Relaxed structures: Pt2CuAl2

One point defect at a time was put into Pt2CuAl2: Al vacancy; Cu vacancy. The perfect cell has 30 atoms. Its lattice was held, and the atoms relaxed.

A neutral Al vacancy in Pt2CuAl2 (P4/mbm), 30-atom cell, relaxed in r2SCAN:
{"group": "Amm2", "cell": {"a": 8.42, "b": 10.259, "c": 10.259}, "sites": [["Al", "2a", 0, 0, 0.1462], ["Al", "4c", 0.3228, 0, 0.8498], ["Al", "4c", 0.3333, 0, 0.1481], ["Al", "4d", 0, 0.1508, 0.5005], ["Al", "8f", 0.3315, 0.1507, 0.5047], ["Cu", "4e", 0.5, 0.2492, 0.2479], ["Cu", "8f", 0.1569, 0.2463, 0.7512], ["Pt", "2b", 0.5, 0, 0.3533], ["Pt", "2b", 0.5, 0, 0.6515], ["Pt", "4c", 0.1644, 0, 0.6494], ["Pt", "4c", 0.1666, 0, 0.3502], ["Pt", "4e", 0.5, 0.1475, 0.9967], ["Pt", "8f", 0.165, 0.1479, 0.9985]]}

A neutral Al vacancy in Pt2CuAl2 (P4/mbm), 30-atom cell, relaxed in PBEsol:
{"group": "Amm2", "cell": {"a": 8.404, "b": 10.223, "c": 10.223}, "sites": [["Al", "2a", 0, 0, 0.1484], ["Al", "4c", 0.3241, 0, 0.8476], ["Al", "4c", 0.333, 0, 0.1504], ["Al", "4d", 0, 0.1529, 0.5011], ["Al", "8f", 0.3312, 0.1529, 0.5053], ["Cu", "4e", 0.5, 0.249, 0.2482], ["Cu", "8f", 0.1594, 0.2478, 0.75], ["Pt", "2b", 0.5, 0, 0.3554], ["Pt", "2b", 0.5, 0, 0.6494], ["Pt", "4c", 0.1634, 0, 0.6489], ["Pt", "4c", 0.1666, 0, 0.3525], ["Pt", "4e", 0.5, 0.1458, 0.9969], ["Pt", "8f", 0.1646, 0.1457, 0.9971]]}

A neutral Al vacancy in Pt2CuAl2 (P4/mbm), 30-atom cell, relaxed in r2SCAN+rVV10:
{"group": "Amm2", "cell": {"a": 8.397, "b": 10.23, "c": 10.23}, "sites": [["Al", "2a", 0, 0, 0.1465], ["Al", "4c", 0.3237, 0, 0.8495], ["Al", "4c", 0.3332, 0, 0.1485], ["Al", "4d", 0, 0.1511, 0.5009], ["Al", "8f", 0.3313, 0.1511, 0.505], ["Cu", "4e", 0.5, 0.2491, 0.2481], ["Cu", "8f", 0.1572, 0.2469, 0.7506], ["Pt", "2b", 0.5, 0, 0.3537], ["Pt", "2b", 0.5, 0, 0.6513], ["Pt", "4c", 0.164, 0, 0.6501], ["Pt", "4c", 0.1666, 0, 0.3507], ["Pt", "4e", 0.5, 0.1474, 0.9969], ["Pt", "8f", 0.1648, 0.1474, 0.9977]]}

A neutral Cu vacancy in Pt2CuAl2 (P4/mbm), 30-atom cell, relaxed in r2SCAN:
{"group": "P4/m", "cell": {"a": 7.254, "c": 8.42}, "sites": [["Al", "4k", 0.1519, 0.3484, 0.5], ["Al", "8l", 0.1478, 0.343, 0.1663], ["Cu", "1c", 0.5, 0.5, 0], ["Cu", "2g", 0, 0, 0.3441], ["Cu", "2h", 0.5, 0.5, 0.3377], ["Pt", "4j", 0.1511, 0.6394, 0], ["Pt", "8l", 0.1471, 0.6469, 0.3329]]}

A neutral Cu vacancy in Pt2CuAl2 (P4/mbm), 30-atom cell, relaxed in PBEsol:
{"group": "P4/m", "cell": {"a": 7.229, "c": 8.404}, "sites": [["Al", "4k", 0.1538, 0.3466, 0.5], ["Al", "8l", 0.1496, 0.3411, 0.1663], ["Cu", "1c", 0.5, 0.5, 0], ["Cu", "2g", 0, 0, 0.344], ["Cu", "2h", 0.5, 0.5, 0.3356], ["Pt", "4j", 0.1497, 0.6377, 0], ["Pt", "8l", 0.1456, 0.6453, 0.333]]}

A neutral Cu vacancy in Pt2CuAl2 (P4/mbm), 30-atom cell, relaxed in r2SCAN+rVV10:
{"group": "P4/m", "cell": {"a": 7.233, "c": 8.397}, "sites": [["Al", "4k", 0.1521, 0.348, 0.5], ["Al", "8l", 0.1477, 0.3422, 0.1663], ["Cu", "1c", 0.5, 0.5, 0], ["Cu", "2g", 0, 0, 0.3438], ["Cu", "2h", 0.5, 0.5, 0.3374], ["Pt", "4j", 0.1511, 0.6391, 0], ["Pt", "8l", 0.1471, 0.6465, 0.3329]]}
